Relaxed structures: InAl2GaO6

In InAl2GaO6, every O atom was replaced by S or Se. Each began in the structure of InAl2GaO6, and the atoms and the lattice relaxed within its symmetry.

InAl2GaS6 (Cm), relaxed in PBE (VASP):
{"group": "Cm", "cell": {"a": 17.979, "b": 3.649, "c": 6.989, "beta": 100.95}, "sites": [["Al", "2a", 0.0901, 0, 0.7941], ["Al", "2a", 0.4153, 0.5, 0.2063], ["Ga", "2a", 0.1267, 0.5, 0.3079], ["In", "2a", 0.3696, 0, 0.6852], ["S", "2a", 0.0159, 0.5, 0.7627], ["S", "2a", 0.1599, 0, 0.5519], ["S", "2a", 0.1601, 0, 0.104], ["S", "2a", 0.3356, 0.5, 0.9132], ["S", "2a", 0.3358, 0.5, 0.4231], ["S", "2a", 0.4908, 0, 0.2516]]}

InAl2GaSe6 (Cm), relaxed in PBE (VASP):
{"group": "Cm", "cell": {"a": 19.186, "b": 3.825, "c": 7.377, "beta": 100.07}, "sites": [["Al", "2a", 0.0883, 0, 0.7859], ["Al", "2a", 0.4165, 0.5, 0.1959], ["Ga", "2a", 0.1223, 0.5, 0.2915], ["In", "2a", 0.3752, 0, 0.6691], ["Se", "2a", 0.0146, 0.5, 0.8112], ["Se", "2a", 0.157, 0, 0.5411], ["Se", "2a", 0.1625, 0, 0.0934], ["Se", "2a", 0.3335, 0.5, 0.4118], ["Se", "2a", 0.3393, 0.5, 0.9024], ["Se", "2a", 0.4907, 0, 0.2977]]}
